Tetragonal CrCu3 from first principles

This crystal was built from CrAu3 (I4/mmm) by replacing Au by Cu.

How was it computed?
We optimised the atoms and lattice with plane-wave PBEsol in VASP, keeping the symmetry. We then ran mBEEF (VASP) on the result. For comparison we relaxed it with the machine-learned potential SevenNet-l3i5 and r2SCAN (VASP).

Computing times, on virtual CPUs of a shared Intel Xeon server
Method | k-points | One run
PBEsol (VASP) | 10×10×10 | not given
mBEEF (VASP) | 10×10×10 | not given
r2SCAN (VASP) | 10×10×10 | not given
SevenNet-l3i5 | n/a | 1 s on 1 CPU
PBEsol+DMFT (w2dynamics) | 10×10×10 | 9.3 min on 16 CPUs
One run is the wall time to compute the 8-atom cell from scratch, at fixed geometry with those k-points, plus any analysis of its bands, orbitals and charges, which differs between methods. DMFT's k-points and times are for primitive cells, which can have fewer atoms, and one run covers its bands and all the iterations of its loop.

mBEEF is a meta-GGA that was fitted to molecules, solids and adsorption together. The density of states is a broadened average over interpolated bands, and can be 20% or more from the value at the Fermi level itself. Bulk CrCu3 was computed with parallel spins. At its relaxed geometry under PBEsol, one antiparallel start ends about 25 meV per magnetic atom lower, so the moment, gap and stability given are not the ground state's.

Where are the atoms?
{"space_group": "I4/mmm (No. 139)", "abc_angstrom": [3.685, 3.685, 14.302], "angles": [90, 90, 90], "sites": [["Cr", "4e", 0, 0, 0.1257], ["Cu", "4c", 0, 0.5, 0], ["Cu", "4d", 0, 0.5, 0.25], ["Cu", "4e", 0, 0, 0.3757]]}

What does the calculation predict?
Property | PBEsol | SevenNet-l3i5 | mBEEF | r2SCAN
Formation energy (eV/atom) | 0.269 | 0.206 | n/a | 0.147
Spin moment per atom (μB) | 0.95 | n/a | 1.02 | 1.00
Volume per atom (Å³) | 12.14 | 12.48 | n/a | 12.48
Bulk modulus (GPa) | n/a | 126 | n/a | n/a
Density of states at E_F (states/eV per atom) | 0.44 | n/a | 0.31 | 0.31

It has no band gap in PBEsol, and the states at the Fermi level are mainly Cr d and Cu d. Dynamical mean-field theory (PBEsol+DMFT in w2dynamics; U = 4.5 eV and J = 0.7 eV on Cr d; U = 9.4 eV and J = 0.98 eV on Cu d) describes the paramagnet at 600 K. Such results depend on U and J. The paramagnet is a bad metal, in which d electrons of Cr scatter too strongly to form quasiparticles, so it has no mass enhancement. It has unscreened d moments of up to 4.1 μB.

What is known of its stability?
At 0 K, SevenNet-l3i5 finds no imaginary vibration in a supercell of 32 atoms. In PBEsol it is unstable against its elements.